Relaxed structures: Sr2CuFeO3S

Films of Sr2CuFeO3S with (100) faces were cut to different thicknesses. Each has the bulk's composition, and bare surfaces. The in-plane lattice was held at the bulk's, and all atoms relaxed.

The (100) surface of Sr2CuFeO3S (P4/nmm), 3.8 Å film, spin-polarized, relaxed in r2SCAN:
16
Lattice="3.9004 0 0 0 15.6129 0 0 0 14.9194" pbc="T T F"
O 0 10.326 5.085
Fe 1.95 9.996 5.399
S 1.95 14.795 5.935
Sr 0 12.513 6.223
O 1.95 8.422 6.37
Cu 0 15.528 6.767
O 1.95 11.147 6.979
Sr 1.95 6.255 7.319
Sr 0 9.358 7.6
O 0 4.466 7.94
Cu 1.95 0.084 8.152
O 0 7.191 8.55
Sr 1.95 3.1 8.696
S 0 0.818 8.984
Fe 0 5.617 9.52
O 1.95 5.287 9.835

The (100) surface of Sr2CuFeO3S (P4/nmm), 3.8 Å film, spin-polarized, relaxed in PBEsol:
16
Lattice="3.8387 0 0 0 15.5116 0 0 0 14.9194" pbc="T T F"
O 0 10.258 5.078
Fe 1.919 9.92 5.389
S 1.919 14.703 5.934
Sr 0 12.403 6.217
O 1.919 8.357 6.366
Cu 0 15.417 6.773
O 1.919 11.074 6.995
Sr 1.919 6.21 7.333
Sr 0 9.301 7.587
O 0 4.438 7.924
Cu 1.919 0.095 8.147
O 0 7.155 8.553
Sr 1.919 3.109 8.702
S 0 0.809 8.985
Fe 0 5.591 9.53
O 1.919 5.254 9.842

The (100) surface of Sr2CuFeO3S (P4/nmm), 5.8 Å film, spin-polarized, relaxed in r2SCAN:
24
Lattice="3.9004 0 0 0 15.6129 0 0 0 16.8388" pbc="T T F"
S 1.95 14.938 6.232
O 0 4.516 6.347
O 0 10.96 6.427
Sr 1.95 2.896 6.459
Fe 1.95 10.549 6.532
Sr 1.95 6.356 6.648
O 1.95 8.726 6.764
Cu 0 0.113 6.936
S 0 1.925 8.419
O 1.95 4.496 8.419
Fe 0 4.635 8.419
O 0 6.583 8.419
Sr 0 9.055 8.419
O 1.95 11.153 8.419
Sr 0 12.595 8.419
Cu 1.95 15.178 8.419
Cu 0 0.113 9.902
O 1.95 8.726 10.075
Sr 1.95 6.356 10.191
Fe 1.95 10.549 10.307
Sr 1.95 2.896 10.38
O 0 10.96 10.412
O 0 4.516 10.492
S 1.95 14.938 10.607

The (100) surface of Sr2CuFeO3S (P4/nmm), 5.8 Å film, spin-polarized, relaxed in PBEsol:
24
Lattice="3.8387 0 0 0 15.5116 0 0 0 16.8388" pbc="T T F"
S 1.919 14.794 6.232
O 0 4.452 6.445
Sr 1.919 2.859 6.509
Fe 1.919 10.509 6.55
O 0 10.895 6.451
Sr 1.919 6.337 6.722
O 1.919 8.691 6.763
Cu 0 0.097 6.923
S 0 1.859 8.419
Fe 0 4.547 8.419
O 1.919 4.477 8.419
O 0 6.584 8.419
Sr 0 9.032 8.419
O 1.919 11.113 8.419
Sr 0 12.539 8.419
Cu 1.919 15.114 8.419
Cu 0 0.097 9.915
Sr 1.919 6.337 10.117
O 1.919 8.691 10.076
Sr 1.919 2.859 10.33
Fe 1.919 10.509 10.289
O 0 4.452 10.394
O 0 10.895 10.388
S 1.919 14.794 10.607

The (100) surface of Sr2CuFeO3S (P4/nmm), 7.7 Å film, spin-polarized, relaxed in r2SCAN:
32
Lattice="3.9004 0 0 0 15.6129 0 0 0 18.7581" pbc="T T F"
O 0 10.762 6.095
Fe 1.95 10.38 6.295
S 1.95 14.999 6.25
O 0 4.405 6.609
Sr 1.95 2.799 6.758
Sr 1.95 6.235 6.817
O 1.95 8.599 6.764
Cu 0 0.138 6.962
Sr 0 12.678 7.814
O 1.95 11.16 8.069
Sr 0 9.102 8.311
O 0 6.586 8.525
Cu 1.95 15.564 8.54
Fe 0 4.659 8.632
S 0 1.707 8.711
O 1.95 4.429 8.667
S 1.95 13.906 10.047
Fe 1.95 10.954 10.126
O 0 11.184 10.091
Cu 0 0.049 10.218
O 1.95 9.027 10.233
Sr 1.95 6.511 10.447
O 0 4.453 10.69
Sr 1.95 2.935 10.944
Cu 1.95 15.475 11.796
Sr 0 9.377 11.941
O 0 7.014 11.994
Sr 0 12.813 12
O 1.95 11.208 12.15
S 0 0.613 12.508
Fe 0 5.233 12.463
O 1.95 4.851 12.663

The (100) surface of Sr2CuFeO3S (P4/nmm), 7.7 Å film, spin-polarized, relaxed in PBEsol:
32
Lattice="3.8387 0 0 0 15.5116 0 0 0 18.7581" pbc="T T F"
O 0 10.764 6.213
S 1.919 14.874 6.262
Fe 1.919 10.365 6.377
O 0 4.334 6.686
Sr 1.919 2.785 6.78
O 1.919 8.586 6.794
Sr 1.919 6.236 6.904
Cu 0 0.142 6.968
Sr 0 12.625 7.862
O 1.919 11.102 8.202
Sr 0 9.056 8.361
Cu 1.919 0.007 8.545
O 0 6.566 8.504
O 1.919 4.418 8.649
Fe 0 4.546 8.636
S 0 1.67 8.716
S 1.919 13.841 10.042
Fe 1.919 10.965 10.122
O 0 11.093 10.109
Cu 0 15.505 10.213
O 1.919 8.945 10.254
Sr 1.919 6.455 10.398
O 0 4.41 10.556
Sr 1.919 2.886 10.896
Cu 1.919 15.37 11.791
Sr 0 9.275 11.854
O 0 6.926 11.964
Sr 0 12.727 11.978
O 1.919 11.177 12.072
Fe 0 5.146 12.381
S 0 0.638 12.496
O 1.919 4.747 12.545

The (100) surface of Sr2CuFeO3S (P4/nmm), 9.6 Å film, spin-polarized, relaxed in r2SCAN:
40
Lattice="3.9004 0 0 0 15.6129 0 0 0 20.6775" pbc="T T F"
O 0 4.489 6.35
O 0 10.928 6.329
S 1.95 14.696 6.286
Sr 1.95 2.874 6.508
Fe 1.95 10.561 6.484
Sr 1.95 6.407 6.645
O 1.95 8.748 6.817
Cu 0 15.596 6.82
Sr 0 12.713 8.161
O 1.95 11.188 8.333
S 0 1.632 8.438
O 1.95 4.494 8.354
Fe 0 4.748 8.355
O 0 6.662 8.364
Sr 0 9.164 8.418
Cu 1.95 15.501 8.464
Cu 0 0.03 10.339
Sr 1.95 2.892 10.339
O 0 4.537 10.339
Sr 1.95 6.405 10.339
O 1.95 8.921 10.339
Fe 1.95 10.835 10.339
O 0 11.184 10.339
S 1.95 14.247 10.339
S 0 1.632 12.24
Cu 1.95 15.501 12.213
O 1.95 4.494 12.323
Fe 0 4.748 12.322
O 0 6.662 12.314
Sr 0 9.164 12.259
O 1.95 11.188 12.344
Sr 0 12.713 12.516
O 1.95 8.748 13.86
Cu 0 15.596 13.857
Sr 1.95 6.407 14.033
Sr 1.95 2.874 14.169
Fe 1.95 10.561 14.194
O 0 4.489 14.328
O 0 10.928 14.348
S 1.95 14.696 14.392

The (100) surface of Sr2CuFeO3S (P4/nmm), 9.6 Å film, spin-polarized, relaxed in PBEsol:
40
Lattice="3.8387 0 0 0 15.5116 0 0 0 20.6775" pbc="T T F"
S 1.919 14.589 6.325
O 0 10.898 6.416
O 0 4.396 6.478
Sr 1.919 2.847 6.583
Fe 1.919 10.514 6.558
Sr 1.919 6.38 6.797
O 1.919 8.711 6.868
Cu 0 15.506 6.851
Sr 0 12.654 8.184
O 1.919 4.495 8.417
Fe 0 4.619 8.414
O 0 6.624 8.424
O 1.919 11.125 8.426
S 0 1.596 8.478
Sr 0 9.106 8.485
Cu 1.919 15.427 8.502
Cu 0 0.015 10.339
Sr 1.919 2.845 10.339
O 0 4.461 10.339
Sr 1.919 6.374 10.339
O 1.919 8.89 10.339
Fe 1.919 10.854 10.339
O 0 11.109 10.339
S 1.919 14.124 10.339
S 0 1.596 12.199
Sr 0 9.106 12.193
Cu 1.919 15.427 12.176
O 1.919 4.495 12.26
Fe 0 4.619 12.263
O 0 6.624 12.253
O 1.919 11.125 12.252
Sr 0 12.654 12.494
O 1.919 8.711 13.809
Cu 0 15.506 13.827
Sr 1.919 6.38 13.881
Sr 1.919 2.847 14.095
Fe 1.919 10.514 14.12
O 0 4.396 14.2
O 0 10.898 14.261
S 1.919 14.589 14.352
